Relaxed structures: Mo3Ga

One point defect at a time was put into Mo3Ga: Ga vacancy; Ga-on-Mo antisite. The perfect cell has 32 atoms. Its lattice was held, and the atoms relaxed.

A neutral Ga vacancy in Mo3Ga (Pm-3n), 32-atom cell, relaxed in PBEsol (VASP):
{"group": "Im-3", "cell": {"a": 9.83}, "sites": [["Ga", "6b", 0, 0, 0.5], ["Ga", "8c", 0.25, 0.25, 0.25], ["Mo", "24g", 0, 0.1232, 0.2452], ["Mo", "24g", 0, 0.3747, 0.25]]}

A neutral Ga-on-Mo antisite in Mo3Ga (Pm-3n), 32-atom cell, relaxed in PBEsol (VASP):
{"group": "I-4m2", "cell": {"a": 9.83, "c": 9.83}, "sites": [["Ga", "2d", 0, 0.5, 0.75], ["Ga", "8i", 0, 0.25, 0.3737], ["Ga", "8i", 0, 0.2501, 0.8745], ["Mo", "2a", 0, 0, 0], ["Mo", "2b", 0, 0, 0.5], ["Mo", "2c", 0, 0.5, 0.25], ["Mo", "4e", 0, 0, 0.2498], ["Mo", "4f", 0, 0.5, 0.0032], ["Mo", "16j", 0.1244, 0.2503, 0.124], ["Mo", "16j", 0.1257, 0.2497, 0.6238]]}
